Relaxed structures: MnTe2

In MnTe2, one Mn atom in 8 was replaced by V or Fe. All runs used one cell of 24 atoms, in which the atoms and the lattice relaxed.

MnTe2 (Pa-3), spin-polarized, relaxed in PBEsol (VASP):
{"group": "Pa-3", "cell": {"a": 6.291}, "sites": [["Mn", "4a", 0, 0, 0], ["Te", "8c", 0.1339, 0.6339, 0.8661]]}

V substituting for Mn in MnTe2 (Pa-3), 1 in 8, spin-polarized, relaxed in PBEsol (VASP):
{"group": "R-3", "cell": {"a": 8.982, "c": 21.875}, "sites": [["Mn", "3b", 0, 0, 0.5], ["Mn", "9d", 0, 0.5, 0.5], ["Mn", "9e", 0, 0.5, 0], ["Te", "6c", 0, 0, 0.182], ["Te", "6c", 0, 0, 0.3168], ["Te", "18f", 0.0092, 0.2552, 0.4393], ["Te", "18f", 0.013, 0.264, 0.9374], ["V", "3a", 0, 0, 0]]}

Fe substituting for Mn in MnTe2 (Pa-3), 1 in 8, spin-polarized, relaxed in PBEsol (VASP) (doubtful):
{"group": "R-3", "cell": {"a": 8.879, "c": 21.815}, "sites": [["Fe", "3a", 0, 0, 0], ["Mn", "3b", 0, 0, 0.5], ["Mn", "9d", 0, 0.5, 0.5], ["Mn", "9e", 0, 0.5, 0], ["Te", "6c", 0, 0, 0.1832], ["Te", "6c", 0, 0, 0.3169], ["Te", "18f", 0.0113, 0.2545, 0.4391], ["Te", "18f", 0.0118, 0.2531, 0.9391]]}
